Computed properties of La6P3As2Bi (C2/m)

The starting structure is a calculated one from the Alexandria database (agm004618821).

Method
We optimised the atoms and lattice with plane-wave r2SCAN in VASP, keeping the symmetry. For comparison we relaxed it with PBEsol (VASP) and the machine-learned potential PET-OMat-S.

Computing times, on virtual CPUs of a shared Intel Xeon server
Method | k-points | One run
r2SCAN (VASP) | 7×4×7 | 7.1 min on 16 CPUs
PBEsol (VASP) | 7×4×7 | 3.6 min on 16 CPUs
HSE06 (VASP) | 4×2×4 | 20 min on 16 CPUs
PET-OMat-S | n/a | under 1 s on 1 CPU
One run is the wall time to compute the 12-atom cell from scratch, at fixed geometry with those k-points, plus any analysis of its bands, orbitals and charges, which differs between methods.

The formation energy's elemental references include orthorhombic P.

Structure
data_La6P3As2Bi
_symmetry_space_group_name_H-M 'C2/m'
_symmetry_Int_Tables_number 12
_cell_length_a 19.137
_cell_length_b 4.378
_cell_length_c 8.802
_cell_angle_alpha 90
_cell_angle_beta 103.38
_cell_angle_gamma 90
loop_
_atom_site_label
_atom_site_fract_x
_atom_site_fract_y
_atom_site_fract_z
P1 0 0 0.5
P2 0.3335 0 0.1684
As1 0.3327 0 0.665
La1 0.1668 0 0.586
La2 0.1732 0 0.0844
La3 0.499 0 0.2672
Bi1 0 0 0

Properties
Formation energy (eV/atom): r2SCAN gives −1.726, PBEsol gives −1.445, PET-OMat-S gives −1.460
Volume per atom (Å³): r2SCAN gives 29.89, PBEsol gives 28.59, PET-OMat-S gives 29.77
Bulk modulus (GPa): PET-OMat-S gives 62

It has no band gap in r2SCAN. r2SCAN in the program GPAW has no result, as it didn't converge within the allowed steps.

Stability
At 0 K, PET-OMat-S finds no imaginary vibration in a supercell of 24 atoms.